Relaxed structures: Cs3ZnH5

In Cs3ZnH5, one Zn atom in 4 was replaced by B or Hg. All runs used one cell of 36 atoms, in which the atoms and the lattice relaxed.

Cs3ZnH5 (I4/mcm), relaxed in r2SCAN:
{"group": "I4/mcm", "cell": {"a": 8.247, "c": 12.214}, "sites": [["Cs", "4a", 0, 0, 0.25], ["Cs", "8h", 0.1782, 0.3218, 0.5], ["H", "4c", 0, 0, 0], ["H", "16l", 0.1149, 0.3851, 0.1703], ["Zn", "4b", 0, 0.5, 0.25]]}

Cs3ZnH5 (I4/mcm), relaxed in PBEsol:
{"group": "I4/mcm", "cell": {"a": 8.085, "c": 12.023}, "sites": [["Cs", "4a", 0, 0, 0.25], ["Cs", "8h", 0.1775, 0.3225, 0.5], ["H", "4c", 0, 0, 0], ["H", "16l", 0.117, 0.383, 0.1688], ["Zn", "4b", 0, 0.5, 0.25]]}

Cs3ZnH5 (I4/mcm), relaxed in r2SCAN+D3(BJ):
{"group": "I4/mcm", "cell": {"a": 8.156, "c": 12.131}, "sites": [["Cs", "4a", 0, 0, 0.25], ["Cs", "8h", 0.1784, 0.3216, 0.5], ["H", "4c", 0, 0, 0], ["H", "16l", 0.1161, 0.3839, 0.1701], ["Zn", "4b", 0, 0.5, 0.25]]}

Cs3ZnH5 (I4/mcm), relaxed in HSE06:
{"group": "I4/mcm", "cell": {"a": 8.316, "c": 12.287}, "sites": [["Cs", "4a", 0, 0, 0.25], ["Cs", "8h", 0.1782, 0.3218, 0.5], ["H", "4c", 0, 0, 0], ["H", "16l", 0.1151, 0.3849, 0.169], ["Zn", "4b", 0, 0.5, 0.25]]}

Cs3ZnH5 (I4/mcm), relaxed in B3LYP:
{"group": "I4/mcm", "cell": {"a": 8.51, "c": 12.479}, "sites": [["Cs", "4a", 0, 0, 0.25], ["Cs", "8h", 0.1793, 0.3207, 0.5], ["H", "4c", 0, 0, 0], ["H", "16l", 0.1126, 0.3874, 0.1697], ["Zn", "4b", 0, 0.5, 0.25]]}

B substituting for Zn in Cs3ZnH5 (I4/mcm), 1 in 4, relaxed in r2SCAN:
{"group": "P-42m", "cell": {"a": 8.237, "c": 12.211}, "sites": [["B", "1d", 0.5, 0.5, 0], ["Cs", "2e", 0, 0.5, 0], ["Cs", "2f", 0, 0.5, 0.5], ["Cs", "4n", 0.1769, 0.1769, 0.254], ["Cs", "4n", 0.3193, 0.3193, 0.7471], ["H", "4m", 0, 0.5, 0.2471], ["H", "4n", 0.115, 0.115, 0.58], ["H", "4n", 0.1165, 0.1165, 0.9213], ["H", "4n", 0.3853, 0.3853, 0.4194], ["H", "4n", 0.4131, 0.4131, 0.0582], ["Zn", "1a", 0, 0, 0], ["Zn", "1b", 0.5, 0.5, 0.5], ["Zn", "1c", 0, 0, 0.5]]}

B substituting for Zn in Cs3ZnH5 (I4/mcm), 1 in 4, relaxed in PBEsol:
{"group": "P-42m", "cell": {"a": 8.077, "c": 12.01}, "sites": [["B", "1d", 0.5, 0.5, 0], ["Cs", "2e", 0, 0.5, 0], ["Cs", "2f", 0, 0.5, 0.5], ["Cs", "4n", 0.1763, 0.1763, 0.2541], ["Cs", "4n", 0.3197, 0.3197, 0.7465], ["H", "4m", 0, 0.5, 0.247], ["H", "4n", 0.117, 0.117, 0.5817], ["H", "4n", 0.1183, 0.1183, 0.9195], ["H", "4n", 0.3833, 0.3833, 0.4178], ["H", "4n", 0.4109, 0.4109, 0.0597], ["Zn", "1a", 0, 0, 0], ["Zn", "1b", 0.5, 0.5, 0.5], ["Zn", "1c", 0, 0, 0.5]]}

B substituting for Zn in Cs3ZnH5 (I4/mcm), 1 in 4, relaxed in r2SCAN+D3(BJ):
{"group": "P-42m", "cell": {"a": 8.144, "c": 12.119}, "sites": [["B", "1d", 0.5, 0.5, 0], ["Cs", "2e", 0, 0.5, 0], ["Cs", "2f", 0, 0.5, 0.5], ["Cs", "4n", 0.1775, 0.1775, 0.2535], ["Cs", "4n", 0.3196, 0.3196, 0.7476], ["H", "4m", 0, 0.5, 0.247], ["H", "4n", 0.1162, 0.1162, 0.5803], ["H", "4n", 0.1177, 0.1177, 0.9211], ["H", "4n", 0.3842, 0.3842, 0.4191], ["H", "4n", 0.4122, 0.4122, 0.0586], ["Zn", "1a", 0, 0, 0], ["Zn", "1b", 0.5, 0.5, 0.5], ["Zn", "1c", 0, 0, 0.5]]}

Hg substituting for Zn in Cs3ZnH5 (I4/mcm), 1 in 4, relaxed in r2SCAN:
{"group": "P-42m", "cell": {"a": 8.287, "c": 12.322}, "sites": [["Cs", "2e", 0, 0.5, 0], ["Cs", "2f", 0, 0.5, 0.5], ["Cs", "4n", 0.1763, 0.1763, 0.251], ["Cs", "4n", 0.3191, 0.3191, 0.7441], ["H", "4m", 0, 0.5, 0.2514], ["H", "4n", 0.1141, 0.1141, 0.9203], ["H", "4n", 0.1143, 0.1143, 0.5789], ["H", "4n", 0.3766, 0.3766, 0.0871], ["H", "4n", 0.3853, 0.3853, 0.4213], ["Hg", "1d", 0.5, 0.5, 0], ["Zn", "1a", 0, 0, 0], ["Zn", "1b", 0.5, 0.5, 0.5], ["Zn", "1c", 0, 0, 0.5]]}

Hg substituting for Zn in Cs3ZnH5 (I4/mcm), 1 in 4, relaxed in PBEsol:
{"group": "P-42m", "cell": {"a": 8.128, "c": 12.128}, "sites": [["Cs", "2e", 0, 0.5, 0], ["Cs", "2f", 0, 0.5, 0.5], ["Cs", "4n", 0.1757, 0.1757, 0.2509], ["Cs", "4n", 0.3196, 0.3196, 0.7439], ["H", "4m", 0, 0.5, 0.2513], ["H", "4n", 0.1161, 0.1161, 0.9188], ["H", "4n", 0.1164, 0.1164, 0.5803], ["H", "4n", 0.3748, 0.3748, 0.0884], ["H", "4n", 0.3833, 0.3833, 0.4199], ["Hg", "1d", 0.5, 0.5, 0], ["Zn", "1a", 0, 0, 0], ["Zn", "1b", 0.5, 0.5, 0.5], ["Zn", "1c", 0, 0, 0.5]]}

Hg substituting for Zn in Cs3ZnH5 (I4/mcm), 1 in 4, relaxed in r2SCAN+D3(BJ):
{"group": "P-42m", "cell": {"a": 8.195, "c": 12.242}, "sites": [["Cs", "2e", 0, 0.5, 0], ["Cs", "2f", 0, 0.5, 0.5], ["Cs", "4n", 0.1764, 0.1764, 0.2511], ["Cs", "4n", 0.3189, 0.3189, 0.7441], ["H", "4m", 0, 0.5, 0.2513], ["H", "4n", 0.1154, 0.1154, 0.9201], ["H", "4n", 0.1156, 0.1156, 0.579], ["H", "4n", 0.3752, 0.3752, 0.0873], ["H", "4n", 0.3841, 0.3841, 0.4211], ["Hg", "1d", 0.5, 0.5, 0], ["Zn", "1a", 0, 0, 0], ["Zn", "1b", 0.5, 0.5, 0.5], ["Zn", "1c", 0, 0, 0.5]]}

Hg substituting for Zn in Cs3ZnH5 (I4/mcm), 1 in 4, relaxed in HSE06:
{"group": "P-42m", "cell": {"a": 8.358, "c": 12.382}, "sites": [["Cs", "2e", 0, 0.5, 0], ["Cs", "2f", 0, 0.5, 0.5], ["Cs", "4n", 0.1769, 0.1769, 0.2506], ["Cs", "4n", 0.319, 0.319, 0.7444], ["H", "4m", 0, 0.5, 0.2515], ["H", "4n", 0.1143, 0.1143, 0.919], ["H", "4n", 0.1145, 0.1145, 0.5803], ["H", "4n", 0.3775, 0.3775, 0.0873], ["H", "4n", 0.3852, 0.3852, 0.42], ["Hg", "1d", 0.5, 0.5, 0], ["Zn", "1a", 0, 0, 0], ["Zn", "1b", 0.5, 0.5, 0.5], ["Zn", "1c", 0, 0, 0.5]]}

Hg substituting for Zn in Cs3ZnH5 (I4/mcm), 1 in 4, relaxed in B3LYP:
{"group": "P-42m", "cell": {"a": 8.555, "c": 12.574}, "sites": [["Cs", "2e", 0, 0.5, 0], ["Cs", "2f", 0, 0.5, 0.5], ["Cs", "4n", 0.1784, 0.1784, 0.2504], ["Cs", "4n", 0.3175, 0.3175, 0.7442], ["H", "4m", 0, 0.5, 0.2517], ["H", "4n", 0.1119, 0.1119, 0.9198], ["H", "4n", 0.1121, 0.1121, 0.5796], ["H", "4n", 0.3791, 0.3791, 0.087], ["H", "4n", 0.3877, 0.3877, 0.4207], ["Hg", "1d", 0.5, 0.5, 0], ["Zn", "1a", 0, 0, 0], ["Zn", "1b", 0.5, 0.5, 0.5], ["Zn", "1c", 0, 0, 0.5]]}
